Relaxed structures: W2MoS3Se3

The amount of P in a sheet of W2MoS3Se3 was varied, by putting it in place of one Se atom (site 3 of 3) in cells of 27 and 18 atoms. In each cell the atoms and the in-plane lattice relaxed.

P substituting for Se (site 3 of 3) in a sheet of W2MoS3Se3, 11.1% P, spin-polarized, relaxed in PBEsol (VASP):
27
Lattice="7.2584 6.3013 0 -9.0816 3.1489 0 0 0 16.4251" pbc="T T F"
Se -2.365 2.806 6.51
Se -2.966 5.962 6.468
Se 5.499 5.967 6.51
S 0.697 1.768 6.661
S -5.399 3.846 6.696
S 3.07 3.873 6.696
S 0.098 4.926 6.654
S 2.465 7.01 6.701
S -0.508 8.064 6.654
W -1.1 1.422 8.199
W -4.192 2.454 8.227
Mo -7.217 3.506 8.216
Mo 1.256 3.512 8.216
W -1.715 4.587 8.186
W -4.787 5.611 8.208
W 3.672 5.614 8.227
Mo 0.65 6.66 8.22
W -2.316 7.704 8.186
P -2.945 5.967 9.725
S 0.675 1.764 9.755
S 0.054 4.917 9.753
S -0.551 8.056 9.753
Se -2.331 2.833 9.893
Se -5.4 3.866 9.931
Se 3.077 3.854 9.931
Se 5.541 5.955 9.893
Se 2.455 7.008 9.942

P substituting for Se (site 3 of 3) in a sheet of W2MoS3Se3, 16.7% P, spin-polarized, relaxed in PBEsol (VASP):
18
Lattice="8.4744 -0.0024 0 -1.2182 6.3143 0 0 0 16.4251" pbc="T T F"
Se 6.113 2.817 6.469
Se 5.491 5.971 6.508
S 3.686 0.703 6.71
S 0.703 1.777 6.664
S 3.071 3.875 6.71
S 0.093 4.927 6.669
Mo 1.865 0.36 8.219
W 7.356 1.435 8.187
W 4.315 2.471 8.218
Mo 1.254 3.517 8.221
W 6.75 4.561 8.19
W 3.668 5.618 8.231
S 0.658 1.767 9.751
P 6.142 2.822 9.75
S 0.05 4.919 9.75
Se 3.684 0.721 9.934
Se 3.079 3.858 9.935
Se 5.542 5.982 9.889
